SrCa2Mg6N6 (P-31m)

SrCa2Mg6N6 was derived from SrMg2N2 (P-3m1) by replacing 66.7% of the Sr by Ca in an ordered pattern.

Method
Structure relaxed by r2SCAN in the program VASP. Also run on that structure: the hybrid HSE06 (Quantum ESPRESSO).

Computing times, on virtual CPUs of a shared Intel Xeon server
Method | k-points | One run
r2SCAN (VASP) | 5×5×4 | not given
LMBJ (VASP) | 5×5×4 | not given
M06 (VASP) | 3×3×2 | not given
HSE06 (Quantum ESPRESSO) | 3×3×2 | 10 min on 16 CPUs
One run is the wall time to compute the 15-atom cell from scratch, at fixed geometry with those k-points, plus any analysis of its bands, orbitals and charges, which differs between methods.

For the thermal conductivity, force constants were fitted to randomly displaced supercells, with k-meshes of their own, for the phonons' Boltzmann equation with three-phonon, four-phonon and isotope scattering. The crystal is perfect, ordered and at its 0 K volume, and conduction and scattering by electrons are left out. With r2SCAN or PBEsol, half of about 90 measured crystals came within a fifth and nine in ten within a factor of 2, not counting the softest and most anharmonic, for which no value is given. Heat that tunnels between modes is added, by Wigner's formula. Where no program gave Born charges under r2SCAN, PBEsol's were used, which in eleven tests changed a value by up to 4%. A random alloy can conduct several times less than an ordered one, and tens of times less if its masses differ widely. A learned potential lacks long-range dipole forces, and is typically 10 to 25% from DFT.

Structure
The crystal is trigonal (P-31m). Its primitive cell in POSCAR format:
SrCa2Mg6N6
1.0
5.3395 3.0828 0
0 -6.1655 0
0 0 -6.1621
N Mg Ca Sr
6 6 2 1
Direct
0.9969 0.6667 0.273
0.3333 0.3303 0.273
0.6697 0.0031 0.273
0.3333 0.0031 0.727
0.6697 0.6667 0.727
0.9969 0.3303 0.727
0.9986 0.6667 0.6363
0.3333 0.332 0.6363
0.668 0.0014 0.6363
0.3333 0.0014 0.3637
0.668 0.6667 0.3637
0.9986 0.332 0.3637
0 0 0
0.6667 0.3333 0
0.3333 0.6667 0

Properties
Method | Band gap (eV) | Formation energy (eV/atom) | Volume per atom (Å³) | Mean lattice thermal conductivity at 300 K (W/(m K))
r2SCAN | 2.62 | −0.980 | 13.52 | 9.7
HSE06 | 3.10 | n/a | n/a | n/a

In r2SCAN the gap is direct in this ordered cell; the valence edge is mainly N p; the conduction edge is mainly N s and Mg s.

Stability
At 0 K, r2SCAN finds no imaginary vibration at the zone centre. Its r2SCAN energy of mixing from SrMg2N2 and CaMg2N2 in the P-3m1 structure is +9 meV/atom.